Ba2WTiO6 (Fm-3m)

Ba2WTiO6 was derived from Sr2WTiO6 (C2/m) by replacing Sr by Ba.

Method
We optimised the atoms and lattice with plane-wave r2SCAN in our DFT code, keeping the symmetry. For comparison we relaxed it with the hybrid HSE06 (our DFT code) and PBEsol (our DFT code).

Computing times, on virtual CPUs of a shared AMD EPYC server
Method | k-points | One run
r2SCAN (our DFT code) | 7×7×7 | 27 s on 1 CPU
r2SCAN (VASP) | 7×7×7 | not given
PBEsol (our DFT code) | 7×7×7 | 46 s on 1 CPU
r2SCAN+rVV10 (our DFT code) | 7×7×7 | 17 s on 1 CPU
TM (VASP) | 7×7×7 | not given
HSE06 (our DFT code) | 7×7×7 | 39 s on 6 CPUs
HISS (our DFT code) | 7×7×7 | 66 s on 6 CPUs
RPA@r2SCAN (VASP) | n/a | not given
PBEsol+DMFT (w2dynamics) | 8×8×8 | not given
One run is the wall time to compute the 10-atom cell from scratch, at fixed geometry with those k-points, plus any analysis of its bands, orbitals and charges, which differs between methods. The RPA's time for a cell covers about twenty starts of its program, on the primitive cell and several k-meshes, which count as one run. DMFT's k-points and times are for primitive cells, which can have fewer atoms, and one run covers its bands and all the iterations of its loop.

HSE06 tends to make a metal's bands too wide and its moments too large, so a GGA is often nearer to measurement. The density of states is a broadened average over interpolated bands, and can be 20% or more from the value at the Fermi level itself.

Structure
data_Ba2WTiO6
_symmetry_space_group_name_H-M 'Fm-3m'
_symmetry_Int_Tables_number 225
_cell_length_a 8.047
_cell_length_b 8.047
_cell_length_c 8.047
_cell_angle_alpha 90
_cell_angle_beta 90
_cell_angle_gamma 90
loop_
_atom_site_label
_atom_site_fract_x
_atom_site_fract_y
_atom_site_fract_z
O1 0 0 0.2527
Ti1 0 0 0
Ba1 0.25 0.25 0.25
W1 0 0 0.5

Properties
Property | r2SCAN | HSE06 | PBEsol
Formation energy (eV/atom) | −3.025 | −2.782 | −2.893
Volume per atom (Å³) | 13.03 | 12.86 | 12.78
Bulk modulus (GPa) | n/a | 188 | 186
Density of states at E_F (states/eV per atom) | 0.29 | 0.25 | 0.28
Shear modulus (GPa) | n/a | 102 | 104
Debye temperature from elasticity (K) | n/a | 512 | 517

It has no band gap in r2SCAN, and the states at the Fermi level are mainly W d and Ti d. It has none in HSE06 or HISS either. The machine-learned potential PET-OMat-S disagrees on the shear modulus, giving 56 GPa. Dynamical mean-field theory (PBEsol+DMFT in w2dynamics; U = 4.6 eV and J = 0.57 eV on Ti d; a static U of 8 eV on O p) describes the paramagnet at 600 K. Such results depend on U and J, and some true Mott insulators stay metals. The paramagnet is a Fermi liquid. It has a mass enhancement of 1.1 and no large unscreened d moment.

Stability
At 0 K, PBEsol finds no imaginary vibration at the zone centre, though the machine-learned potential PET-OMat-S finds it unstable, with imaginary vibration in a supercell of 80 atoms (down to 247i cm⁻¹). The RPA's numerical error is about 5 meV per atom in a crystal with a clear gap and 15 in one without, or at times three times that, so it doesn't resolve smaller differences. In RPA@r2SCAN (VASP), at the r2SCAN geometry, this crystal's formation energy from the elements is −2.980 eV/atom.